Relaxed structures: MgCd4Zn3S8

In MgCd4Zn3S8, every S atom was replaced by Se or Te. Each began in the structure of MgCd4Zn3S8, and the atoms and the lattice relaxed within its symmetry.

MgCd4Zn3S8 (P3m1), relaxed in HSE06 (VASP):
{"group": "P3m1", "cell": {"a": 4.014, "c": 26.401}, "sites": [["Cd", "1a", 0, 0, 0.0022], ["Cd", "1b", "1/3", "2/3", 0.1352], ["Cd", "1c", "2/3", "1/3", 0.6211], ["Cd", "1c", "2/3", "1/3", 0.8693], ["Mg", "1b", "1/3", "2/3", 0.3766], ["S", "1a", 0, 0, 0.0983], ["S", "1a", 0, 0, 0.5847], ["S", "1b", "1/3", "2/3", 0.2316], ["S", "1b", "1/3", "2/3", 0.4694], ["S", "1b", "1/3", "2/3", 0.833], ["S", "1c", "2/3", "1/3", 0.3473], ["S", "1c", "2/3", "1/3", 0.7175], ["S", "1c", "2/3", "1/3", 0.9654], ["Zn", "1a", 0, 0, 0.4961], ["Zn", "1b", "1/3", "2/3", 0.7442], ["Zn", "1c", "2/3", "1/3", 0.2586]]}

MgCd4Zn3Se8 (P3m1), relaxed in HSE06 (VASP):
{"group": "P3m1", "cell": {"a": 4.203, "c": 27.635}, "sites": [["Cd", "1a", 0, 0, 0.0019], ["Cd", "1b", "1/3", "2/3", 0.1341], ["Cd", "1c", "2/3", "1/3", 0.6216], ["Cd", "1c", "2/3", "1/3", 0.8698], ["Mg", "1b", "1/3", "2/3", 0.3766], ["Se", "1a", 0, 0, 0.0978], ["Se", "1a", 0, 0, 0.5857], ["Se", "1b", "1/3", "2/3", 0.2303], ["Se", "1b", "1/3", "2/3", 0.4698], ["Se", "1b", "1/3", "2/3", 0.8339], ["Se", "1c", "2/3", "1/3", 0.3467], ["Se", "1c", "2/3", "1/3", 0.7177], ["Se", "1c", "2/3", "1/3", 0.9657], ["Zn", "1a", 0, 0, 0.4967], ["Zn", "1b", "1/3", "2/3", 0.7445], ["Zn", "1c", "2/3", "1/3", 0.2575]]}

MgCd4Zn3Se8 (P3m1), relaxed in PBEsol (VASP):
{"group": "P3m1", "cell": {"a": 4.164, "c": 27.432}, "sites": [["Cd", "1a", 0, 0, 0.002], ["Cd", "1b", "1/3", "2/3", 0.1342], ["Cd", "1c", "2/3", "1/3", 0.6222], ["Cd", "1c", "2/3", "1/3", 0.8699], ["Mg", "1b", "1/3", "2/3", 0.3769], ["Se", "1a", 0, 0, 0.0975], ["Se", "1a", 0, 0, 0.5859], ["Se", "1b", "1/3", "2/3", 0.2301], ["Se", "1b", "1/3", "2/3", 0.4707], ["Se", "1b", "1/3", "2/3", 0.8335], ["Se", "1c", "2/3", "1/3", 0.3458], ["Se", "1c", "2/3", "1/3", 0.7181], ["Se", "1c", "2/3", "1/3", 0.9654], ["Zn", "1a", 0, 0, 0.4971], ["Zn", "1b", "1/3", "2/3", 0.7444], ["Zn", "1c", "2/3", "1/3", 0.2567]]}

MgCd4Zn3Se8 (P3m1), relaxed in r2SCAN (VASP):
{"group": "P3m1", "cell": {"a": 4.187, "c": 27.614}, "sites": [["Cd", "1a", 0, 0, 0.0022], ["Cd", "1b", "1/3", "2/3", 0.1348], ["Cd", "1c", "2/3", "1/3", 0.6217], ["Cd", "1c", "2/3", "1/3", 0.8696], ["Mg", "1b", "1/3", "2/3", 0.3769], ["Se", "1a", 0, 0, 0.0979], ["Se", "1a", 0, 0, 0.5852], ["Se", "1b", "1/3", "2/3", 0.2308], ["Se", "1b", "1/3", "2/3", 0.4701], ["Se", "1b", "1/3", "2/3", 0.833], ["Se", "1c", "2/3", "1/3", 0.3466], ["Se", "1c", "2/3", "1/3", 0.7177], ["Se", "1c", "2/3", "1/3", 0.9653], ["Zn", "1a", 0, 0, 0.4967], ["Zn", "1b", "1/3", "2/3", 0.7441], ["Zn", "1c", "2/3", "1/3", 0.2577]]}

MgCd4Zn3Te8 (P3m1), relaxed in PBEsol (VASP):
{"group": "P3m1", "cell": {"a": 4.464, "c": 29.42}, "sites": [["Cd", "1a", 0, 0, 0.0012], ["Cd", "1b", "1/3", "2/3", 0.1318], ["Cd", "1c", "2/3", "1/3", 0.6235], ["Cd", "1c", "2/3", "1/3", 0.8707], ["Mg", "1b", "1/3", "2/3", 0.3772], ["Te", "1a", 0, 0, 0.0962], ["Te", "1a", 0, 0, 0.5882], ["Te", "1b", "1/3", "2/3", 0.2271], ["Te", "1b", "1/3", "2/3", 0.4721], ["Te", "1b", "1/3", "2/3", 0.8353], ["Te", "1c", "2/3", "1/3", 0.3438], ["Te", "1c", "2/3", "1/3", 0.7188], ["Te", "1c", "2/3", "1/3", 0.9658], ["Zn", "1a", 0, 0, 0.499], ["Zn", "1b", "1/3", "2/3", 0.7455], ["Zn", "1c", "2/3", "1/3", 0.254]]}

MgCd4Zn3Te8 (P3m1), relaxed in r2SCAN (VASP):
{"group": "P3m1", "cell": {"a": 4.5, "c": 29.671}, "sites": [["Cd", "1a", 0, 0, 0.0012], ["Cd", "1b", "1/3", "2/3", 0.1321], ["Cd", "1c", "2/3", "1/3", 0.6232], ["Cd", "1c", "2/3", "1/3", 0.8705], ["Mg", "1b", "1/3", "2/3", 0.3771], ["Te", "1a", 0, 0, 0.0964], ["Te", "1a", 0, 0, 0.5878], ["Te", "1b", "1/3", "2/3", 0.2276], ["Te", "1b", "1/3", "2/3", 0.4715], ["Te", "1b", "1/3", "2/3", 0.835], ["Te", "1c", "2/3", "1/3", 0.3446], ["Te", "1c", "2/3", "1/3", 0.7185], ["Te", "1c", "2/3", "1/3", 0.9656], ["Zn", "1a", 0, 0, 0.4988], ["Zn", "1b", "1/3", "2/3", 0.7454], ["Zn", "1c", "2/3", "1/3", 0.2549]]}

MgCd4Zn3Se8 (P3m1), held on the lattice of MgCd4Zn3S8, relaxed in HSE06 (VASP):
{"group": "P3m1", "cell": {"a": 4.015, "c": 26.406}, "sites": [["Cd", "1a", 0, 0, 0.003], ["Cd", "1b", "1/3", "2/3", 0.1364], ["Cd", "1c", "2/3", "1/3", 0.6216], ["Cd", "1c", "2/3", "1/3", 0.8698], ["Mg", "1b", "1/3", "2/3", 0.3769], ["Se", "1a", 0, 0, 0.0985], ["Se", "1a", 0, 0, 0.5841], ["Se", "1b", "1/3", "2/3", 0.2323], ["Se", "1b", "1/3", "2/3", 0.4697], ["Se", "1b", "1/3", "2/3", 0.8323], ["Se", "1c", "2/3", "1/3", 0.3477], ["Se", "1c", "2/3", "1/3", 0.7176], ["Se", "1c", "2/3", "1/3", 0.9653], ["Zn", "1a", 0, 0, 0.4947], ["Zn", "1b", "1/3", "2/3", 0.7425], ["Zn", "1c", "2/3", "1/3", 0.2579]]}

MgCd4Zn3Se8 (P3m1), held on the lattice of MgCd4Zn3S8, relaxed in PBEsol (VASP):
{"group": "P3m1", "cell": {"a": 3.972, "c": 26.197}, "sites": [["Cd", "1a", 0, 0, 0.0032], ["Cd", "1b", "1/3", "2/3", 0.1367], ["Cd", "1c", "2/3", "1/3", 0.6221], ["Cd", "1c", "2/3", "1/3", 0.8698], ["Mg", "1b", "1/3", "2/3", 0.3774], ["Se", "1a", 0, 0, 0.0984], ["Se", "1a", 0, 0, 0.584], ["Se", "1b", "1/3", "2/3", 0.2325], ["Se", "1b", "1/3", "2/3", 0.4705], ["Se", "1b", "1/3", "2/3", 0.8316], ["Se", "1c", "2/3", "1/3", 0.3471], ["Se", "1c", "2/3", "1/3", 0.7178], ["Se", "1c", "2/3", "1/3", 0.965], ["Zn", "1a", 0, 0, 0.4948], ["Zn", "1b", "1/3", "2/3", 0.7421], ["Zn", "1c", "2/3", "1/3", 0.2574]]}

MgCd4Zn3Se8 (P3m1), held on the lattice of MgCd4Zn3S8, relaxed in r2SCAN (VASP):
{"group": "P3m1", "cell": {"a": 3.996, "c": 26.392}, "sites": [["Cd", "1a", 0, 0, 0.0034], ["Cd", "1b", "1/3", "2/3", 0.1371], ["Cd", "1c", "2/3", "1/3", 0.6218], ["Cd", "1c", "2/3", "1/3", 0.8698], ["Mg", "1b", "1/3", "2/3", 0.3771], ["Se", "1a", 0, 0, 0.0986], ["Se", "1a", 0, 0, 0.5835], ["Se", "1b", "1/3", "2/3", 0.2328], ["Se", "1b", "1/3", "2/3", 0.4697], ["Se", "1b", "1/3", "2/3", 0.8315], ["Se", "1c", "2/3", "1/3", 0.3476], ["Se", "1c", "2/3", "1/3", 0.7175], ["Se", "1c", "2/3", "1/3", 0.965], ["Zn", "1a", 0, 0, 0.4945], ["Zn", "1b", "1/3", "2/3", 0.7423], ["Zn", "1c", "2/3", "1/3", 0.2581]]}
